Relaxed structures: Pd

Biaxial strain was applied to pure Pd in the (0001) plane. Positive strain is tensile. The atoms and the rest of the lattice relaxed, so that the only stress is the imposed one.

Pd (P63/mmc), +1% biaxial strain in the (0001) plane, relaxed in PBE (VASP):
{"group": "P6_3/mmc", "cell": {"a": 2.807, "c": 9.078}, "sites": [["Pd", "2a", 0, 0, 0], ["Pd", "2c", "1/3", "2/3", 0.25]]}

Pd (P63/mmc), +2% biaxial strain in the (0001) plane, relaxed in PBE (VASP):
{"group": "P6_3/mmc", "cell": {"a": 2.834, "c": 8.99}, "sites": [["Pd", "2a", 0, 0, 0], ["Pd", "2c", "1/3", "2/3", 0.25]]}

Pd (P63/mmc), +3% biaxial strain in the (0001) plane, relaxed in PBE (VASP):
{"group": "P6_3/mmc", "cell": {"a": 2.862, "c": 8.905}, "sites": [["Pd", "2a", 0, 0, 0], ["Pd", "2c", "1/3", "2/3", 0.25]]}

Pd (P63/mmc), +3% biaxial strain in the (0001) plane, other dimensions held, relaxed in PBE (VASP):
{"group": "P6_3/mmc", "cell": {"a": 2.862, "c": 9.169}, "sites": [["Pd", "2a", 0, 0, 0], ["Pd", "2c", "1/3", "2/3", 0.25]]}
